Monoclinic In3AlS5O from first principles

This crystal was built from Ga3AlO6 (Cm; itself made from Ga2O3 by substitution) by replacing 83.3% of the O by S in an ordered pattern, then replacing Ga by In.

How was it computed?
Quantum ESPRESSO relaxed the cell in PBE, with GBRV 1.5 ultrasoft PBE pseudopotentials, cutoffs of 50 Ry for the orbitals and 400 Ry for the density, and Gaussian smearing of 0.02 eV. That geometry also served for the hybrid HSE06@PBE (GPAW). A copy was also relaxed with the machine-learned potential SevenNet-0.

Computing times, on virtual CPUs of a shared server
Method | k-points | One run
PBE (Quantum ESPRESSO) | 8×4×8 | 3.2 min on 8 CPUs
r2SCAN+D3(BJ) (VASP) | 8×4×8 | not given
HSE06@PBE (GPAW) | 4×2×4 | not given
SevenNet-0 | n/a | under 1 s on 1 CPU
One run is the wall time to compute the 10-atom cell from scratch, at fixed geometry with those k-points, plus any analysis of its bands, orbitals and charges, which differs between methods.

A machine-learned potential finds that this structure, once disturbed, distorts and gains at least 94 meV per atom. The HSE06@PBE k-mesh misses a band edge, which was reached by a step of 0.15 eV along the PBE bands. The formation energy's elemental references include the S8 molecule.

Where are the atoms?
The crystal is monoclinic (Cm). Its primitive cell in POSCAR format:
In3AlS5O
1.0
0 3.6586 0
-1.7738 0 6.9834
7.9726 -1.8293 0.0123
S O Al In
5 1 1 3
Direct
0.5037 0.186 0.0074
0.5086 0.6727 0.0172
0.8143 0.4632 0.6287
0.803 0.9131 0.606
0.1756 0.138 0.3512
0.1557 0.5151 0.3113
0.6546 0.3602 0.3091
0.3583 0.7282 0.7166
0.1161 0.7839 0.2323
0.9101 0.2395 0.8202

What does the calculation predict?
Property | PBE | HSE06@PBE | SevenNet-0
Band gap (eV) | 0.31 | 1.04 | n/a
Formation energy (eV/atom) | −0.723 | n/a | −0.739
Volume per atom (Å³) | 20.38 | n/a | 20.27

In PBE the gap is indirect; the valence edge is mainly S p.

What is known of its stability?
At 0 K, SevenNet-0 finds it unstable, with imaginary vibration at the zone centre (down to 71i cm⁻¹).